Hexagonal YFeCuNi3 from first principles

YFeCuNi3 was derived from YFeNi4 (P-6m2) by replacing 25% of the Ni by Pt in an ordered pattern, then replacing Pt by Cu.

VASP relaxed the cell in PBEsol, with PBE PAW potentials (Fe, Ni, Cu, Y_sv), a 500 eV cutoff, Gaussian smearing of 0.1 eV. That geometry also served for r2SCAN (VASP). A copy was also relaxed with the machine-learned potential MACE-MPA-0.

Computing times, on virtual CPUs of a shared AMD EPYC server
Method | k-points | One run
PBEsol (VASP) | 9×9×10 | 1.9 min on 4 CPUs
r2SCAN (VASP) | 9×9×10 | 5.3 min on 6 CPUs
MACE-MPA-0 | n/a | under 1 s on 1 CPU
One run is the wall time to compute the 6-atom cell from scratch, at fixed geometry with those k-points, plus any analysis of its bands, orbitals and charges, which differs between methods.

The density of states is a broadened average over interpolated bands, and can be 20% or more from the value at the Fermi level itself. Bulk YFeCuNi3 (YFeCuNi3) was computed with parallel spins. At its relaxed geometry under PBEsol, one antiparallel start ends about 190 meV per magnetic atom higher, and no other order was tried.

data_YFeCuNi3
_symmetry_space_group_name_H-M 'P-6m2'
_symmetry_Int_Tables_number 187
_cell_length_a 4.907
_cell_length_b 4.907
_cell_length_c 3.874
_cell_angle_alpha 90
_cell_angle_beta 90
_cell_angle_gamma 120
loop_
_atom_site_label
_atom_site_fract_x
_atom_site_fract_y
_atom_site_fract_z
Fe1 0 0 0
Cu1 0.3333 0.6667 0
Ni1 0.1657 0.3314 0.5
Y1 0.6667 0.3333 0

Formation energy (eV/atom): PBEsol gives −0.221, MACE-MPA-0 gives −0.233
Spin moment per atom (μB): PBEsol gives 0.54, r2SCAN gives 0.62
Volume per atom (Å³): PBEsol gives 13.46, MACE-MPA-0 gives 14.24
Bulk modulus (GPa): MACE-MPA-0 gives 144
Density of states within 0.4 eV of E_F (states/eV per atom): PBEsol gives 0.86, r2SCAN gives 0.64

It has no band gap in PBEsol, and the states at the Fermi level are mainly Ni d and Fe d.

At 0 K, MACE-MPA-0 finds no imaginary vibration in a supercell of 48 atoms.